Relaxed structures: ZrPt6Cu

Hydrostatic pressure was applied to ZrPt6Cu. The atoms and the lattice relaxed at each pressure.

ZrPt6Cu (P4/mmm), relaxed in PBEsol (VASP):
{"group": "P4/mmm", "cell": {"a": 3.933, "c": 7.789}, "sites": [["Cu", "1b", 0, 0, 0.5], ["Pt", "1c", 0.5, 0.5, 0], ["Pt", "1d", 0.5, 0.5, 0.5], ["Pt", "4i", 0, 0.5, 0.257], ["Zr", "1a", 0, 0, 0]]}

ZrPt6Cu (P4/mmm), relaxed in r2SCAN+rVV10 (VASP):
{"group": "P4/mmm", "cell": {"a": 3.952, "c": 7.821}, "sites": [["Cu", "1b", 0, 0, 0.5], ["Pt", "1c", 0.5, 0.5, 0], ["Pt", "1d", 0.5, 0.5, 0.5], ["Pt", "4i", 0, 0.5, 0.2572], ["Zr", "1a", 0, 0, 0]]}

ZrPt6Cu (P4/mmm), at 4 GPa, relaxed in r2SCAN (VASP):
{"group": "P4/mmm", "cell": {"a": 3.94, "c": 7.799}, "sites": [["Cu", "1b", 0, 0, 0.5], ["Pt", "1c", 0.5, 0.5, 0], ["Pt", "1d", 0.5, 0.5, 0.5], ["Pt", "4i", 0, 0.5, 0.2573], ["Zr", "1a", 0, 0, 0]]}

ZrPt6Cu (P4/mmm), at 4 GPa, relaxed in PBEsol (VASP):
{"group": "P4/mmm", "cell": {"a": 3.913, "c": 7.75}, "sites": [["Cu", "1b", 0, 0, 0.5], ["Pt", "1c", 0.5, 0.5, 0], ["Pt", "1d", 0.5, 0.5, 0.5], ["Pt", "4i", 0, 0.5, 0.2572], ["Zr", "1a", 0, 0, 0]]}

ZrPt6Cu (P4/mmm), at 8 GPa, relaxed in r2SCAN (VASP):
{"group": "P4/mmm", "cell": {"a": 3.921, "c": 7.76}, "sites": [["Cu", "1b", 0, 0, 0.5], ["Pt", "1c", 0.5, 0.5, 0], ["Pt", "1d", 0.5, 0.5, 0.5], ["Pt", "4i", 0, 0.5, 0.2575], ["Zr", "1a", 0, 0, 0]]}

ZrPt6Cu (P4/mmm), at 8 GPa, relaxed in PBEsol (VASP):
{"group": "P4/mmm", "cell": {"a": 3.894, "c": 7.714}, "sites": [["Cu", "1b", 0, 0, 0.5], ["Pt", "1c", 0.5, 0.5, 0], ["Pt", "1d", 0.5, 0.5, 0.5], ["Pt", "4i", 0, 0.5, 0.2574], ["Zr", "1a", 0, 0, 0]]}

ZrPt6Cu (P4/mmm), at 16 GPa, relaxed in r2SCAN (VASP):
{"group": "P4/mmm", "cell": {"a": 3.886, "c": 7.691}, "sites": [["Cu", "1b", 0, 0, 0.5], ["Pt", "1c", 0.5, 0.5, 0], ["Pt", "1d", 0.5, 0.5, 0.5], ["Pt", "4i", 0, 0.5, 0.2578], ["Zr", "1a", 0, 0, 0]]}

ZrPt6Cu (P4/mmm), at 16 GPa, relaxed in PBEsol (VASP):
{"group": "P4/mmm", "cell": {"a": 3.861, "c": 7.649}, "sites": [["Cu", "1b", 0, 0, 0.5], ["Pt", "1c", 0.5, 0.5, 0], ["Pt", "1d", 0.5, 0.5, 0.5], ["Pt", "4i", 0, 0.5, 0.2577], ["Zr", "1a", 0, 0, 0]]}

ZrPt6Cu (P4/mmm), at 16 GPa, relaxed in r2SCAN+rVV10 (VASP):
{"group": "P4/mmm", "cell": {"a": 3.879, "c": 7.677}, "sites": [["Cu", "1b", 0, 0, 0.5], ["Pt", "1c", 0.5, 0.5, 0], ["Pt", "1d", 0.5, 0.5, 0.5], ["Pt", "4i", 0, 0.5, 0.2579], ["Zr", "1a", 0, 0, 0]]}
